Relaxed structures: VFe4Pt5

Films of VFe4Pt5 were cut with (110) or (101) faces. Each has the bulk's composition, and bare surfaces. Indices refer to the conventional cell of the ordered crystal (P4/mmm). On the tetragonal axes of the simpler crystal in which V and Fe aren't told apart, (110) is of the type {110} and (101) is of the type {501}. The in-plane lattice was held at the bulk's, and all atoms relaxed.

VFe4Pt5 (P4/mmm), spin-polarized, relaxed in PBEsol:
{"group": "P4/mmm", "cell": {"a": 2.687, "c": 18.654}, "sites": [["Fe", "2g", 0, 0, 0.202], ["Fe", "2g", 0, 0, 0.4005], ["Pt", "1d", 0.5, 0.5, 0.5], ["Pt", "2h", 0.5, 0.5, 0.1001], ["Pt", "2h", 0.5, 0.5, 0.3006], ["V", "1a", 0, 0, 0]]}

The (110) surface of VFe4Pt5 (P4/mmm), 7.6 Å film, spin-polarized, relaxed in r2SCAN:
40
Lattice="18.7548 0 0 0 3.8534 0 0 0 18.6885" pbc="T T F"
V 0 1.927 6.372
Fe 7.551 1.927 6.361
Fe 11.204 1.927 6.361
Pt 1.913 0 6.459
Pt 5.653 0 6.496
Pt 9.377 0 6.474
Pt 13.101 0 6.496
Pt 16.842 0 6.459
Fe 3.836 1.927 6.576
Fe 14.919 1.927 6.576
V 0 0 8.239
Fe 3.778 0 8.391
Fe 7.535 0 8.355
Fe 11.22 0 8.355
Fe 14.977 0 8.391
Pt 1.81 1.927 8.382
Pt 5.699 1.927 8.381
Pt 9.377 1.927 8.369
Pt 13.056 1.927 8.381
Pt 16.945 1.927 8.382
Pt 1.81 0 10.306
Pt 5.699 0 10.307
Pt 9.377 0 10.319
Pt 13.056 0 10.307
Pt 16.945 0 10.306
Fe 3.778 1.927 10.298
Fe 7.535 1.927 10.334
Fe 11.22 1.927 10.334
Fe 14.977 1.927 10.298
V 0 1.927 10.45
Fe 3.836 0 12.113
Fe 14.919 0 12.113
Pt 1.913 1.927 12.229
Pt 5.653 1.927 12.193
Pt 9.377 1.927 12.215
Pt 13.101 1.927 12.193
Pt 16.842 1.927 12.229
V 0 0 12.316
Fe 7.551 0 12.328
Fe 11.204 0 12.328

The (110) surface of VFe4Pt5 (P4/mmm), 7.6 Å film, spin-polarized, relaxed in PBEsol (doubtful):
40
Lattice="18.6544 0 0 0 3.8007 0 0 0 18.6885" pbc="T T F"
Pt 1.852 0 6.542
Pt 5.612 0 6.529
Pt 9.327 0 6.533
Pt 13.042 0 6.529
Pt 16.803 0 6.542
V 0 1.9 6.491
Fe 3.762 1.9 6.571
Fe 7.464 1.9 6.58
Fe 11.19 1.9 6.58
Fe 14.892 1.9 6.571
V 0 0 8.374
Fe 3.748 0 8.352
Fe 7.464 0 8.371
Fe 11.19 0 8.371
Fe 14.907 0 8.352
Pt 1.842 1.9 8.396
Pt 5.589 1.9 8.4
Pt 9.327 1.9 8.402
Pt 13.065 1.9 8.4
Pt 16.813 1.9 8.396
Pt 1.842 0 10.292
Pt 5.589 0 10.289
Pt 9.327 0 10.287
Pt 13.065 0 10.289
Pt 16.813 0 10.292
V 0 1.9 10.315
Fe 3.748 1.9 10.336
Fe 7.464 1.9 10.318
Fe 11.19 1.9 10.318
Fe 14.907 1.9 10.336
Fe 3.762 0 12.117
Fe 7.464 0 12.108
Fe 11.19 0 12.108
Fe 14.892 0 12.117
Pt 1.852 1.9 12.147
Pt 16.803 1.9 12.147
V 0 0 12.198
Pt 5.612 1.9 12.159
Pt 9.327 1.9 12.156
Pt 13.042 1.9 12.159
